Relaxed structures: W3MoSSe7

The amount of Bi in W3MoSSe7 was varied, by putting it in place of one W atom (site 1 of 3) in cells of 36 and 24 atoms. In each cell the atoms and the lattice relaxed.

Bi substituting for W (site 1 of 3) in W3MoSSe7 (P3m1), 11.1% Bi, relaxed in rev-vdW-DF2 (VASP):
{"group": "P31m", "cell": {"a": 5.816, "c": 25.76}, "sites": [["Bi", "1a", 0, 0, 0.1328], ["Mo", "3c", 0, 0.333, 0.3725], ["S", "3c", 0, 0.3889, 0.1921], ["Se", "1a", 0, 0, 0.3076], ["Se", "1a", 0, 0, 0.4368], ["Se", "1a", 0, 0, 0.8109], ["Se", "1a", 0, 0, 0.9407], ["Se", "2b", "1/3", "2/3", 0.3083], ["Se", "2b", "1/3", "2/3", 0.4368], ["Se", "2b", "1/3", "2/3", 0.8109], ["Se", "2b", "1/3", "2/3", 0.9402], ["Se", "3c", 0, 0.3333, 0.5589], ["Se", "3c", 0, 0.3333, 0.6883], ["Se", "3c", 0, 0.3735, 0.0618], ["W", "1a", 0, 0, 0.6236], ["W", "2b", "1/3", "2/3", 0.1302], ["W", "2b", "1/3", "2/3", 0.6236], ["W", "3c", 0, 0.3331, 0.8756]]}
